In3Ga5Sb8 (R3m)

This crystal was derived from In3Ga5P8 (R3m; itself made from GaP by substitution) by replacing P by Sb.

Method
r2SCAN: meta-GGA DFT (our DFT code), gave the structure
HSE06: hybrid DFT (our DFT code), at the r2SCAN geometry

Computing times, on virtual CPUs of a shared Intel Xeon server
Method | k-points | One run
r2SCAN (our DFT code) | 6×6×6 | 2.2 min on 4 CPUs
MS1 (VASP) | 6×6×6 | not given
HSE06 (our DFT code) | 4×4×4 | 2.1 min on 8 CPUs
PBE0-1/3+SOC (our DFT code) | 4×4×4 | 17 min on 16 CPUs
One run is the wall time to compute the 16-atom cell from scratch, at fixed geometry with those k-points, plus any analysis of its bands, orbitals and charges, which differs between methods.

Spin-orbit coupling is left out of the properties listed below, though the crystal holds Sb. For the thermal conductivity, force constants were fitted to randomly displaced supercells, with k-meshes of their own, for the phonons' Boltzmann equation with three-phonon, four-phonon and isotope scattering. The crystal is perfect, ordered and at its 0 K volume, and conduction and scattering by electrons are left out. With r2SCAN or PBEsol, half of about 90 measured crystals came within a fifth and nine in ten within a factor of 2, not counting the softest and most anharmonic, for which no value is given. Where a gap was too narrow for Born charges, long-range dipole forces are left out, which in tests changed a value by up to about 10%. A random alloy can conduct several times less than an ordered one, and tens of times less if its masses differ widely. A learned potential lacks long-range dipole forces, and is typically 10 to 25% from DFT.

Properties
Method | Band gap (eV) | Formation energy (eV/atom) | Volume per atom (Å³) | Mean lattice thermal conductivity at 300 K (W/(m K))
r2SCAN | 0.00 | −0.209 | 31.23 | 12.1
HSE06 | 0.21 | n/a | n/a | n/a

It has no band gap in r2SCAN. PBE0-1/3 typically makes a semiconductor's gap 1.1 eV too wide. The hybrid PBE0-1/3+SOC in our DFT code disagrees on the band gap, giving 0.94 eV. The machine-learned potential PET-OMAD-S disagrees on the mean lattice thermal conductivity at 300 K, giving 8.3 W/(m K).

Stability
At 0 K, r2SCAN finds no imaginary vibration at the zone centre.

Structure
The crystal is trigonal, R3m (No. 160, hexagonal axes), with a = 4.452 Å, c = 87.358 Å. Its sites are Sb 3a (0, 0, 0.9663), 3a (0, 0, 0.5929), 3a (0, 0, 0.2195), 3a (0, 0, 0.8463), 3a (0, 0, 0.4685), 3a (0, 0, 0.0952), 3a (0, 0, 0.7174), 3a (0, 0, 0.3441); Ga 3a (0, 0, 0.6234), 3a (0, 0, 1/4), 3a (0, 0, 0.8767), 3a (0, 0, 0.1256), 3a (0, 0, 0.3745); In 3a (0, 0, 0.9987), 3a (0, 0, 0.5009), 3a (0, 0, 0.7498).